Computed properties of MgCoIrSn (F-43m)

This crystal was built from MgRuIrSn (F-43m) by replacing Ru by Co.

We optimised the atoms and lattice with plane-wave r2SCAN in VASP, keeping the symmetry. We then ran optB86b-vdW+SOC (VASP) on the result. For comparison we relaxed it with the hybrid HSE06 (VASP) and PBEsol (VASP).

Computing times, on virtual CPUs of a shared Intel Xeon server
Method | k-points | One run
r2SCAN (VASP) | 10×10×10 | not given
r2SCAN (GPAW) | 10×10×10 | 5.7 min on 4 CPUs
PBEsol (VASP) | 10×10×10 | not given
optB86b-vdW+SOC (VASP) | 10×10×10 | not given
rSCAN (VASP) | 10×10×10 | not given
MS-B86bl (VASP) | 10×10×10 | not given
M06-SX (VASP) | 8×8×8 | not given
HSE06 (VASP) | 8×8×8 | not given
RPA@PBEsol (VASP) | n/a | not given
PBEsol+DMFT (w2dynamics) | 16×16×16 | not given
One run is the wall time to compute the 4-atom cell from scratch, at fixed geometry with those k-points, plus any analysis of its bands, orbitals and charges, which differs between methods. M06-SX (VASP) takes its exact exchange from every second k-point along each axis. HSE06 (VASP) takes its exact exchange from every second k-point along each axis. The RPA's time for a cell covers about twenty starts of its program, on the primitive cell and several k-meshes, which count as one run. DMFT's k-points and times are for primitive cells, which can have fewer atoms, and one run covers its bands and all the iterations of its loop.

r2SCAN tends to overstate a metal's moments. The Fermi velocity is from interpolated bands, which at times puts it 10 to 20% too low. HSE06 tends to make a metal's bands too wide and its moments too large, so a GGA is often nearer to measurement. The density of states is a broadened average over interpolated bands, and can be 20% or more from the value at the Fermi level itself. The spins were started parallel, and another order may lie lower.

data_MgCoIrSn
_symmetry_space_group_name_H-M 'F-43m'
_symmetry_Int_Tables_number 216
_cell_length_a 6.258
_cell_length_b 6.258
_cell_length_c 6.258
_cell_angle_alpha 90
_cell_angle_beta 90
_cell_angle_gamma 90
loop_
_atom_site_label
_atom_site_fract_x
_atom_site_fract_y
_atom_site_fract_z
Mg1 0 0 0
Co1 0.25 0.25 0.25
Sn1 0 0 0.5
Ir1 0.25 0.25 0.75

At 0 K, PBEsol finds no imaginary vibration at the zone centre. The RPA's numerical error is about 5 meV per atom in a crystal with a clear gap and 15 in one without (40 in a magnetic metal), or at times three times that, so it doesn't resolve smaller differences. Its formation energies count from magnetic elements whose own energies can be 0.1 to 0.2 eV per atom off. In RPA@PBEsol (VASP), at the r2SCAN geometry and so with some strain energy, this crystal's formation energy from the elements is −0.233 eV/atom.

Property | r2SCAN | HSE06 | PBEsol | optB86b-vdW+SOC
Formation energy (eV/atom) | −0.234 | −0.413 | −0.222 | n/a
Spin moment per atom (μB) | 0.28 | 0.37 | 0.08 | 0.09
Volume per atom (Å³) | 15.31 | 15.67 | 14.79 | n/a
Bulk modulus (GPa) | 140 | n/a | 167 | n/a
Density of states at E_F (states/eV per atom) | 0.45 | 0.33 | 0.48 | 0.49
Shear modulus (GPa) | 60 | n/a | 48 | n/a
Debye temperature from elasticity (K) | 319 | n/a | 286 | n/a
Highest phonon at Γ (cm⁻¹) | n/a | n/a | 307 | n/a
Mean Fermi velocity (10⁵ m/s) | 5.9 | n/a | 3.9 | n/a

It has no band gap in r2SCAN, and the states at the Fermi level are mainly Co d and Ir d. It has none in M06-SX or HSE06 either. All-electron WC in the program Elk has no result, as it failed a test of convergence. Dynamical mean-field theory (PBEsol+DMFT in w2dynamics; U = 7.3 eV and J = 0.88 eV on Co d) describes the paramagnet at 600 K. Such results depend on U and J. The paramagnet is a Fermi liquid. It has a mass enhancement of 1.9 and no large unscreened d moment.